Relaxed structures: La2Ag3CuAl4

In La2Ag3CuAl4, one La atom in 6 was replaced by Sr or Ba. All runs used one cell of 30 atoms, in which the atoms and the lattice relaxed.

La2Ag3CuAl4 (C222), relaxed in r2SCAN:
{"group": "C222", "cell": {"a": 6.264, "b": 6.265, "c": 10.589}, "sites": [["Ag", "2b", 0, 0.5, 0], ["Ag", "4k", 0.25, 0.25, 0.3657], ["Al", "2c", 0, 0.5, 0.5], ["Al", "2d", 0, 0, 0.5], ["Al", "4k", 0.25, 0.25, 0.1207], ["Cu", "2a", 0, 0, 0], ["La", "4k", 0.25, 0.25, 0.7567]]}

La2Ag3CuAl4 (C222), relaxed in PBEsol:
{"group": "C222", "cell": {"a": 6.222, "b": 6.224, "c": 10.438}, "sites": [["Ag", "2b", 0, 0.5, 0], ["Ag", "4k", 0.25, 0.25, 0.3663], ["Al", "2c", 0, 0.5, 0.5], ["Al", "2d", 0, 0, 0.5], ["Al", "4k", 0.25, 0.25, 0.1221], ["Cu", "2a", 0, 0, 0], ["La", "4k", 0.25, 0.25, 0.7571]]}

La2Ag3CuAl4 (C222), relaxed in HSE06:
{"group": "C222", "cell": {"a": 6.289, "b": 6.291, "c": 10.595}, "sites": [["Ag", "2b", 0, 0.5, 0], ["Ag", "4k", 0.25, 0.25, 0.3661], ["Al", "2c", 0, 0.5, 0.5], ["Al", "2d", 0, 0, 0.5], ["Al", "4k", 0.25, 0.25, 0.1213], ["Cu", "2a", 0, 0, 0], ["La", "4k", 0.25, 0.25, 0.7556]]}

La2Ag3CuAl4 (started in C222), relaxed in HSEsol:
{"group": "P-4m2", "cell": {"a": 4.41, "c": 10.477}, "sites": [["Ag", "1b", 0.5, 0.5, 0], ["Ag", "2g", 0, 0.5, 0.3662], ["Al", "1c", 0.5, 0.5, 0.5], ["Al", "1d", 0, 0, 0.5], ["Al", "2g", 0, 0.5, 0.1213], ["Cu", "1a", 0, 0, 0], ["La", "2g", 0, 0.5, 0.7559]]}

Sr substituting for La in La2Ag3CuAl4 (C222), 1 in 6, relaxed in r2SCAN:
30
Lattice="4.4338 4.4371 0 -4.4208 8.8613 0 0 0 10.6253" pbc="T T T"
Cu 0.009 8.866 0.001
Al 2.219 4.435 1.185
Al -2.168 8.83 1.294
Al 2.186 8.902 1.294
Sr 0.002 2.216 2.577
La 0.005 6.65 2.599
La 0.013 11.081 2.599
Ag 2.219 4.435 3.839
Ag -2.204 4.425 3.91
Ag -2.212 8.869 3.91
Al 2.233 2.241 5.337
Al 4.41 4.42 5.336
Al 0.028 4.45 5.336
Al -2.208 6.647 5.327
Al 2.205 6.629 5.337
Al 0.009 8.866 5.325
Ag 0.002 2.216 6.745
Ag 0.001 6.658 6.759
Ag 0.017 11.073 6.759
La -2.21 4.436 8.023
La 2.219 4.435 8.038
La -2.207 8.858 8.023
Al 0.002 2.216 9.348
Al -0.002 6.667 9.346
Al 0.02 11.064 9.346
Cu -0.041 4.453 10.592
Ag -2.208 6.647 10.621
Ag 2.215 6.699 10.616
Cu -4.375 8.842 10.592
Ag -2.198 11.032 10.616

Sr substituting for La in La2Ag3CuAl4 (C222), 1 in 6, relaxed in PBEsol:
30
Lattice="4.4025 4.4077 0 -4.3878 8.8006 0 0 0 10.4941" pbc="T T T"
Cu 0.01 8.806 -0.001
Al 2.204 4.405 1.18
Al -2.145 8.767 1.297
Al 2.165 8.844 1.297
Sr 0.002 2.201 2.542
La 0.007 6.603 2.565
La 0.012 11.008 2.565
Ag 2.204 4.405 3.791
Ag -2.186 4.393 3.866
Ag -2.197 8.81 3.866
Al 2.216 2.227 5.273
Al 0.029 4.419 5.274
Al 4.378 4.392 5.274
Al -2.191 6.602 5.257
Al 2.191 6.584 5.273
Al 0.01 8.806 5.257
Ag 0.002 2.201 6.66
Ag -0.001 6.615 6.67
Ag 0.02 10.996 6.67
La -2.192 4.405 7.926
La 2.204 4.405 7.943
La -2.191 8.798 7.926
Al 0.002 2.201 9.22
Al -0.003 6.625 9.214
Al 0.022 10.986 9.214
Cu -0.048 4.426 10.458
Ag -2.191 6.602 10.491
Ag 2.197 6.659 10.485
Cu -4.335 8.777 10.458
Ag -2.177 10.952 10.485

Sr substituting for La in La2Ag3CuAl4 (C222), 1 in 6, relaxed in HSE06:
30
Lattice="4.4504 4.4538 0 -4.4462 8.9035 0 0 0 10.6387" pbc="T T T"
Cu 0.003 8.905 0
Al 2.226 4.453 1.152
Al -2.164 8.858 1.313
Al 2.169 8.951 1.313
Sr 0.001 2.226 2.579
La -0.005 6.685 2.621
La 0.01 11.125 2.621
Ag 2.226 4.453 3.81
Ag -2.209 4.438 3.934
Ag -2.236 8.918 3.934
Al 2.243 2.269 5.349
Al 4.406 4.435 5.348
Al 0.045 4.471 5.348
Al 2.209 6.637 5.349
Al -2.222 6.678 5.337
Al 0.003 8.905 5.336
Ag 0.001 2.226 6.755
Ag -0.004 6.687 6.766
Ag 0.01 11.122 6.766
La -2.224 4.459 8.015
La 2.226 4.453 8.047
La -2.221 8.897 8.015
Al -0.014 6.706 9.35
Al 0.02 11.104 9.35
Al 0.001 2.226 9.361
Cu -0.066 4.479 10.6
Ag -2.222 6.678 10.635
Ag 2.213 6.746 10.627
Cu -4.378 8.877 10.6
Ag -2.207 11.063 10.627

Sr substituting for La in La2Ag3CuAl4 (C222), 1 in 6, relaxed in HSEsol:
30
Lattice="4.4102 4.415 0 -4.4018 8.8216 0 0 0 10.5291" pbc="T T T"
Al 2.207 4.414 1.158
Al -2.145 8.783 1.294
Al 2.156 8.865 1.294
Sr 0.001 2.206 2.562
La -0.001 6.622 2.586
La 0.012 11.026 2.586
Ag 2.207 4.414 3.787
Ag -2.191 4.402 3.886
Ag -2.208 8.832 3.886
Al 2.227 2.239 5.292
Al 0.036 4.434 5.292
Al 4.377 4.393 5.292
Al -2.199 6.617 5.281
Al 2.186 6.588 5.292
Al 0.006 8.824 5.281
Ag 0.001 2.206 6.673
Ag -0.004 6.628 6.701
Ag 0.015 11.021 6.701
La -2.203 4.418 7.939
La -2.196 8.816 7.939
La 2.207 4.414 7.958
Al 0.001 2.206 9.253
Al -0.007 6.64 9.259
Al 0.018 11.009 9.259
Cu -0.058 4.431 10.493
Ag -2.199 6.617 10.527
Ag 2.203 6.677 10.519
Cu -4.341 8.803 10.493
Cu 0.006 8.824 10.526
Ag -2.191 10.971 10.519

Ba substituting for La in La2Ag3CuAl4 (C222), 1 in 6, relaxed in r2SCAN:
30
Lattice="4.4484 4.4516 0 -4.4659 8.9207 0 0 0 10.6386" pbc="T T T"
Al 2.221 4.455 1.112
Al -2.169 8.861 1.302
Al 2.146 8.969 1.302
Ba -0.003 2.229 2.581
La -0.012 6.685 2.611
La -0.011 11.145 2.611
Ag 2.221 4.455 3.846
Ag -2.225 8.905 3.941
Ag 2.202 8.925 3.941
Al 0.022 4.502 5.36
Al -2.236 6.689 5.358
Al 2.175 6.657 5.361
Al -0.012 8.915 5.357
Al -2.198 11.172 5.361
Al -0.045 13.328 5.36
Ag -0.003 2.229 6.74
Ag -0.02 6.701 6.776
Ag -0.003 11.128 6.776
La -2.223 4.461 8.025
La -2.249 8.917 8.025
La 2.221 4.455 8.075
Al -0.042 6.726 9.339
Al 0.019 11.104 9.339
Al -0.003 2.229 9.371
Cu -0.087 4.513 10.577
Ag -2.236 6.689 10.633
Ag 2.175 6.768 10.601
Cu -4.385 8.865 10.577
Cu -0.012 8.915 10.635
Ag -2.198 11.062 10.601

Ba substituting for La in La2Ag3CuAl4 (C222), 1 in 6, relaxed in PBEsol:
30
Lattice="4.41 4.4135 0 -4.4481 8.8652 0 0 0 10.4778" pbc="T T T"
Al 2.199 4.42 1.082
Al -2.153 8.789 1.325
Al 2.102 8.916 1.325
Ba -0.006 2.213 2.505
La -0.021 6.633 2.589
La -0.03 11.072 2.589
Ag 2.199 4.42 3.746
Ag 2.185 8.845 3.904
Ag -2.236 8.86 3.904
Al 2.213 2.256 5.274
Al 0.038 4.434 5.274
Al 4.359 4.405 5.274
Al -2.23 6.646 5.271
Al 2.185 6.583 5.274
Al -0.025 8.852 5.272
Ag -0.018 6.643 6.638
Ag -0.033 11.062 6.638
Ag -0.006 2.213 6.681
La -2.207 4.428 7.893
La -2.254 8.863 7.893
La 2.199 4.42 7.993
Al -0.071 6.7 9.158
Al 0.021 11.005 9.158
Al -0.006 2.213 9.264
Cu -0.125 4.516 10.418
Ag 2.113 6.746 10.444
Cu -4.335 8.776 10.418
Ag -2.164 10.959 10.444
Ag -2.23 6.646 10.476
Cu -0.025 8.852 10.475

Ba substituting for La in La2Ag3CuAl4 (C222), 1 in 6, relaxed in HSE06:
30
Lattice="4.4628 4.4645 0 -4.5008 8.967 0 0 0 10.6387" pbc="T T T"
Ag -2.257 6.722 0
Al 2.225 4.471 1.071
Al -2.169 8.89 1.331
Al 2.118 9.019 1.331
Ba -0.006 2.239 2.566
La -0.029 6.721 2.641
La -0.021 11.188 2.641
Ag 2.225 4.471 3.793
Ag 2.211 8.948 3.968
Ag -2.262 8.961 3.968
Al 2.262 2.289 5.36
Al 4.405 4.433 5.358
Al 0.046 4.509 5.358
Al -2.257 6.722 5.363
Al 2.188 6.653 5.36
Al -0.025 8.954 5.362
Ag -0.006 2.239 6.76
Ag -0.023 6.723 6.763
Ag -0.028 11.186 6.763
La -2.243 4.486 8
La -2.27 8.958 8
La 2.225 4.471 8.084
Al -0.067 6.773 9.324
Al 0.017 11.136 9.324
Al -0.006 2.239 9.387
Cu -0.125 4.548 10.572
Ag 2.158 6.82 10.599
Cu -4.388 8.896 10.572
Cu -0.025 8.954 10.637
Ag -2.208 11.089 10.599

Ba substituting for La in La2Ag3CuAl4 (C222), 1 in 6, relaxed in HSEsol:
30
Lattice="4.4156 4.4173 0 -4.4751 8.894 0 0 0 10.5139" pbc="T T T"
Ag -2.247 6.666 0
Al 2.198 4.427 1.038
Al -2.151 8.803 1.333
Al 2.071 8.945 1.333
Ba -0.01 2.219 2.511
La -0.036 6.653 2.621
La -0.044 11.095 2.621
Ag 2.198 4.427 3.731
Ag -2.234 4.442 3.932
Ag -2.261 8.889 3.932
Al 2.213 2.273 5.294
Al 0.046 4.442 5.292
Al 4.349 4.412 5.292
Al 2.183 6.581 5.294
Al -2.247 6.666 5.298
Al -0.04 8.874 5.297
Ag -0.01 2.219 6.715
Ag -0.025 6.654 6.662
Ag -0.055 11.095 6.662
La -2.226 4.447 7.899
La -2.269 8.884 7.899
La 2.198 4.427 8.009
Al -0.091 6.726 9.196
Al 0.011 11.022 9.196
Al -0.01 2.219 9.312
Cu -0.155 4.532 10.451
Ag 2.102 6.775 10.478
Cu -4.34 8.799 10.451
Cu -0.04 8.874 10.51
Ag -2.182 10.973 10.478
